Ge2ZnS2Te (P3m1)

Ge2ZnS2Te was built from Pb2SnS2Te (P3m1; itself made from PbS by substitution) by replacing Pb by Ge, then replacing Sn by Zn.

Our DFT code relaxed the cell in PBEsol, with our DFT code's soft PAW datasets, plane waves to 420 eV, Gaussian smearing of 0.1 eV. A copy was also relaxed with the hybrid HSEsol+SOC (our DFT code), the machine-learned potential PET-OMAD-S and r2SCAN (our DFT code).

Computing times, on virtual CPUs of a shared AMD EPYC server
Method | k-points | One run
PBEsol (our DFT code) | 11×11×4 | 44 s on 1 CPU
r2SCAN (our DFT code) | 11×11×4 | 42 s on 1 CPU
HSEsol+SOC (our DFT code) | 10×10×4 | 4.3 min on 16 CPUs
HSE06 (VASP) | 6×6×2 | not given
PET-OMAD-S | n/a | under 1 s on 1 CPU
One run is the wall time to compute the 6-atom cell from scratch, at fixed geometry with those k-points, plus any analysis of its bands, orbitals and charges, which differs between methods.

A machine-learned potential finds that this structure, once disturbed, distorts and gains at least 40 meV per atom. The formation energy's elemental references include the S8 molecule. HSEsol is HSE06's screened hybrid on PBEsol in place of PBE. A review of the runs doubts the highest phonon at Γ, band gap, volume per atom, formation energy and harmonic-mean hole mass from r2SCAN (our DFT code), as this method may have relaxed the cell to another structure than the given one.

The crystal is trigonal (P3m1). Its primitive cell in POSCAR format:
Ge2ZnS2Te
1.0
3.8408 0 0
-1.9204 3.3262 0
0 0 9.956
S Zn Te Ge
2 1 1 2
Direct
0.3333 0.6667 0.8634
0.6667 0.3333 0.1953
0.3333 0.6667 0.2732
0 0 0.5075
0 0 0.9891
0.6667 0.3333 0.6714

Zn has 3 S at 2.35 and 3 Te at 3.22 Å.

Property | PBEsol | HSEsol+SOC | PET-OMAD-S | r2SCAN
Band gap (eV) | 0.00 | n/a | n/a | 0.85
Formation energy (eV/atom) | −0.257 | n/a | −0.268 | −0.275
Volume per atom (Å³) | 21.20 | 22.57 | 20.93 | 25.92
Harmonic-mean hole mass (m_e) | n/a | n/a | n/a | 0.58
Highest TO phonon at Γ (cm⁻¹) | 266 | n/a | 251 | 362

It has no band gap in PBEsol. The hybrid HSE06 in our DFT code has no result, as it relaxes the crystal to another structure.

At 0 K, PBEsol finds it unstable against strain, though r2SCAN finds no imaginary vibration at the zone centre.